Orthorhombic AgSn4 from first principles

AgSn4 was modelled from AuSn4 (Aea2) by replacing Au by Ag.

VASP relaxed the cell in r2SCAN, with PBE PAW potentials (Ag, Sn_d), a 450 eV cutoff, Gaussian smearing of 0.1 eV. A copy was also relaxed with PBEsol (VASP) and the machine-learned potential PET-OMAD-S.

Computing times, on virtual CPUs of a shared Intel Xeon server
Method | k-points | One run
r2SCAN (VASP) | 5×5×5 | not given
r2SCAN (GPAW) | 5×5×5 | 4.6 min on 8 CPUs
PBEsol (VASP) | 5×5×5 | not given
SCAN (VASP) | 5×5×5 | not given
PET-OMAD-S | n/a | under 1 s on 1 CPU
One run is the wall time to compute the 10-atom cell from scratch, at fixed geometry with those k-points, plus any analysis of its bands, orbitals and charges, which differs between methods.

The density of states is a broadened average over interpolated bands, and can be 20% or more from the value at the Fermi level itself.

Property | r2SCAN | PBEsol | PET-OMAD-S
Formation energy (eV/atom) | 0.142 | −0.024 | −0.006
Volume per atom (Å³) | 25.70 | 24.90 | 24.82
Density of states within 0.4 eV of E_F (states/eV per atom) | 0.41 | 0.42 | n/a

It has no band gap in r2SCAN, and the states at the Fermi level are mainly Sn p. Local-orbital vdW-DF in the program SIESTA disagrees on the volume per atom, giving 28.85 Å³.

At 0 K, PET-OMAD-S finds almost no stiffness against one strain. In r2SCAN it is unstable against its elements.

Orthorhombic, Ccce (No. 68, origin choice 1), with a = 6.481 Å, b = 12.219 Å, c = 6.491 Å
Sn 16i (0.330, 0.1344, 0.327)
Ag 4b (0, 0, 1/2)